Relaxed structures: Na2CaHfTe4

Biaxial strain was applied to Na2CaHfTe4 in the (010) plane. Positive strain is tensile. Indices refer to the conventional cell of the ordered crystal (P2/m). On the hexagonal axes of the simpler crystal in which Ca and Hf aren't told apart, (010) is of the type {11-20}. The atoms and the rest of the lattice relaxed, so that the only stress is the imposed one.

Na2CaHfTe4 (P2/m), relaxed in HSE06:
{"group": "P2/m", "cell": {"a": 7.612, "b": 4.304, "c": 7.86, "beta": 107.8}, "sites": [["Ca", "1f", 0, 0.5, 0.5], ["Hf", "1g", 0.5, 0, 0.5], ["Na", "1a", 0, 0, 0], ["Na", "1e", 0.5, 0.5, 0], ["Te", "2m", 0.2664, 0, 0.7288], ["Te", "2n", 0.2785, 0.5, 0.2785]]}

Na2CaHfTe4 (P2/m), relaxed in PBEsol:
{"group": "P2/m", "cell": {"a": 7.516, "b": 4.249, "c": 7.786, "beta": 107.7}, "sites": [["Ca", "1f", 0, 0.5, 0.5], ["Hf", "1g", 0.5, 0, 0.5], ["Na", "1a", 0, 0, 0], ["Na", "1e", 0.5, 0.5, 0], ["Te", "2m", 0.265, 0, 0.7302], ["Te", "2n", 0.2776, 0.5, 0.2779]]}

Na2CaHfTe4 (P2/m), relaxed in r2SCAN:
{"group": "P2/m", "cell": {"a": 7.612, "b": 4.312, "c": 7.835, "beta": 107.91}, "sites": [["Ca", "1f", 0, 0.5, 0.5], ["Hf", "1g", 0.5, 0, 0.5], ["Na", "1a", 0, 0, 0], ["Na", "1e", 0.5, 0.5, 0], ["Te", "2m", 0.2659, 0, 0.7298], ["Te", "2n", 0.2776, 0.5, 0.2775]]}

Na2CaHfTe4 (P2/m), relaxed in r2SCAN+D3(BJ)-ATM:
{"group": "P2/m", "cell": {"a": 7.564, "b": 4.287, "c": 7.76, "beta": 107.98}, "sites": [["Ca", "1f", 0, 0.5, 0.5], ["Hf", "1g", 0.5, 0, 0.5], ["Na", "1a", 0, 0, 0], ["Na", "1e", 0.5, 0.5, 0], ["Te", "2m", 0.2656, 0, 0.732], ["Te", "2n", 0.2761, 0.5, 0.2751]]}

Na2CaHfTe4 (P2/m), -1% biaxial strain in the (010) plane, relaxed in HSE06:
{"group": "P2/m", "cell": {"a": 7.536, "b": 4.327, "c": 7.781, "beta": 107.8}, "sites": [["Ca", "1f", 0, 0.5, 0.5], ["Hf", "1g", 0.5, 0, 0.5], ["Na", "1a", 0, 0, 0], ["Na", "1e", 0.5, 0.5, 0], ["Te", "2m", 0.2653, 0, 0.7308], ["Te", "2n", 0.278, 0.5, 0.277]]}

Na2CaHfTe4 (P2/m), -1% biaxial strain in the (010) plane, relaxed in PBEsol:
{"group": "P2/m", "cell": {"a": 7.441, "b": 4.273, "c": 7.708, "beta": 107.7}, "sites": [["Ca", "1f", 0, 0.5, 0.5], ["Hf", "1g", 0.5, 0, 0.5], ["Na", "1a", 0, 0, 0], ["Na", "1e", 0.5, 0.5, 0], ["Te", "2m", 0.2639, 0, 0.7322], ["Te", "2n", 0.2771, 0.5, 0.2764]]}

Na2CaHfTe4 (P2/m), -1% biaxial strain in the (010) plane, relaxed in r2SCAN:
{"group": "P2/m", "cell": {"a": 7.536, "b": 4.334, "c": 7.757, "beta": 107.91}, "sites": [["Ca", "1f", 0, 0.5, 0.5], ["Hf", "1g", 0.5, 0, 0.5], ["Na", "1a", 0, 0, 0], ["Na", "1e", 0.5, 0.5, 0], ["Te", "2m", 0.2648, 0, 0.7317], ["Te", "2n", 0.2771, 0.5, 0.276]]}

Na2CaHfTe4 (P2/m), -1% biaxial strain in the (010) plane, relaxed in r2SCAN+D3(BJ)-ATM:
{"group": "P2/m", "cell": {"a": 7.488, "b": 4.31, "c": 7.682, "beta": 107.98}, "sites": [["Ca", "1f", 0, 0.5, 0.5], ["Hf", "1g", 0.5, 0, 0.5], ["Na", "1a", 0, 0, 0], ["Na", "1e", 0.5, 0.5, 0], ["Te", "2m", 0.2646, 0, 0.7339], ["Te", "2n", 0.2756, 0.5, 0.2737]]}

Na2CaHfTe4 (P2/m), +1% biaxial strain in the (010) plane, relaxed in HSE06:
{"group": "P2/m", "cell": {"a": 7.688, "b": 4.284, "c": 7.938, "beta": 107.8}, "sites": [["Ca", "1f", 0, 0.5, 0.5], ["Hf", "1g", 0.5, 0, 0.5], ["Na", "1a", 0, 0, 0], ["Na", "1e", 0.5, 0.5, 0], ["Te", "2m", 0.2675, 0, 0.7267], ["Te", "2n", 0.279, 0.5, 0.28]]}

Na2CaHfTe4 (P2/m), +1% biaxial strain in the (010) plane, relaxed in PBEsol:
{"group": "P2/m", "cell": {"a": 7.591, "b": 4.228, "c": 7.864, "beta": 107.7}, "sites": [["Ca", "1f", 0, 0.5, 0.5], ["Hf", "1g", 0.5, 0, 0.5], ["Na", "1a", 0, 0, 0], ["Na", "1e", 0.5, 0.5, 0], ["Te", "2m", 0.2662, 0, 0.7282], ["Te", "2n", 0.2781, 0.5, 0.2794]]}

Na2CaHfTe4 (P2/m), +1% biaxial strain in the (010) plane, relaxed in r2SCAN:
{"group": "P2/m", "cell": {"a": 7.688, "b": 4.291, "c": 7.914, "beta": 107.91}, "sites": [["Ca", "1f", 0, 0.5, 0.5], ["Hf", "1g", 0.5, 0, 0.5], ["Na", "1a", 0, 0, 0], ["Na", "1e", 0.5, 0.5, 0], ["Te", "2m", 0.2669, 0, 0.7277], ["Te", "2n", 0.2782, 0.5, 0.279]]}

Na2CaHfTe4 (P2/m), +1% biaxial strain in the (010) plane, relaxed in r2SCAN+D3(BJ)-ATM:
{"group": "P2/m", "cell": {"a": 7.639, "b": 4.266, "c": 7.837, "beta": 107.98}, "sites": [["Ca", "1f", 0, 0.5, 0.5], ["Hf", "1g", 0.5, 0, 0.5], ["Na", "1a", 0, 0, 0], ["Na", "1e", 0.5, 0.5, 0], ["Te", "2m", 0.2667, 0, 0.73], ["Te", "2n", 0.2767, 0.5, 0.2766]]}

Na2CaHfTe4 (P2/m), +2% biaxial strain in the (010) plane, relaxed in HSE06:
{"group": "P2/m", "cell": {"a": 7.764, "b": 4.265, "c": 8.017, "beta": 107.8}, "sites": [["Ca", "1f", 0, 0.5, 0.5], ["Hf", "1g", 0.5, 0, 0.5], ["Na", "1a", 0, 0, 0], ["Na", "1e", 0.5, 0.5, 0], ["Te", "2m", 0.2685, 0, 0.7246], ["Te", "2n", 0.2796, 0.5, 0.2815]]}

Na2CaHfTe4 (P2/m), +2% biaxial strain in the (010) plane, relaxed in PBEsol:
{"group": "P2/m", "cell": {"a": 7.666, "b": 4.207, "c": 7.942, "beta": 107.7}, "sites": [["Ca", "1f", 0, 0.5, 0.5], ["Hf", "1g", 0.5, 0, 0.5], ["Na", "1a", 0, 0, 0], ["Na", "1e", 0.5, 0.5, 0], ["Te", "2m", 0.2673, 0, 0.7261], ["Te", "2n", 0.2786, 0.5, 0.2809]]}

Na2CaHfTe4 (P2/m), +2% biaxial strain in the (010) plane, relaxed in r2SCAN:
{"group": "P2/m", "cell": {"a": 7.764, "b": 4.272, "c": 7.992, "beta": 107.91}, "sites": [["Ca", "1f", 0, 0.5, 0.5], ["Hf", "1g", 0.5, 0, 0.5], ["Na", "1a", 0, 0, 0], ["Na", "1e", 0.5, 0.5, 0], ["Te", "2m", 0.2679, 0, 0.7257], ["Te", "2n", 0.2788, 0.5, 0.2805]]}

Na2CaHfTe4 (P2/m), +2% biaxial strain in the (010) plane, relaxed in r2SCAN+D3(BJ)-ATM:
{"group": "P2/m", "cell": {"a": 7.715, "b": 4.247, "c": 7.914, "beta": 107.98}, "sites": [["Ca", "1f", 0, 0.5, 0.5], ["Hf", "1g", 0.5, 0, 0.5], ["Na", "1a", 0, 0, 0], ["Na", "1e", 0.5, 0.5, 0], ["Te", "2m", 0.2677, 0, 0.728], ["Te", "2n", 0.2772, 0.5, 0.2781]]}

Na2CaHfTe4 (P2/m), +2% biaxial strain in the (010) plane, other dimensions held, relaxed in HSE06:
{"group": "P2/m", "cell": {"a": 7.764, "b": 4.305, "c": 8.017, "beta": 107.8}, "sites": [["Ca", "1f", 0, 0.5, 0.5], ["Hf", "1g", 0.5, 0, 0.5], ["Na", "1a", 0, 0, 0], ["Na", "1e", 0.5, 0.5, 0], ["Te", "2m", 0.2681, 0, 0.724], ["Te", "2n", 0.2806, 0.5, 0.2824]]}

Na2CaHfTe4 (P2/m), +2% biaxial strain in the (010) plane, other dimensions held, relaxed in PBEsol:
{"group": "P2/m", "cell": {"a": 7.666, "b": 4.249, "c": 7.942, "beta": 107.7}, "sites": [["Ca", "1f", 0, 0.5, 0.5], ["Hf", "1g", 0.5, 0, 0.5], ["Na", "1a", 0, 0, 0], ["Na", "1e", 0.5, 0.5, 0], ["Te", "2m", 0.2668, 0, 0.7254], ["Te", "2n", 0.2797, 0.5, 0.2819]]}

Na2CaHfTe4 (P2/m), +2% biaxial strain in the (010) plane, other dimensions held, relaxed in r2SCAN:
{"group": "P2/m", "cell": {"a": 7.764, "b": 4.312, "c": 7.992, "beta": 107.91}, "sites": [["Ca", "1f", 0, 0.5, 0.5], ["Hf", "1g", 0.5, 0, 0.5], ["Na", "1a", 0, 0, 0], ["Na", "1e", 0.5, 0.5, 0], ["Te", "2m", 0.2675, 0, 0.7251], ["Te", "2n", 0.2797, 0.5, 0.2813]]}

Na2CaHfTe4 (P2/m), +2% biaxial strain in the (010) plane, other dimensions held, relaxed in r2SCAN+D3(BJ)-ATM:
{"group": "P2/m", "cell": {"a": 7.715, "b": 4.287, "c": 7.914, "beta": 107.98}, "sites": [["Ca", "1f", 0, 0.5, 0.5], ["Hf", "1g", 0.5, 0, 0.5], ["Na", "1a", 0, 0, 0], ["Na", "1e", 0.5, 0.5, 0], ["Te", "2m", 0.2673, 0, 0.7274], ["Te", "2n", 0.2782, 0.5, 0.2789]]}
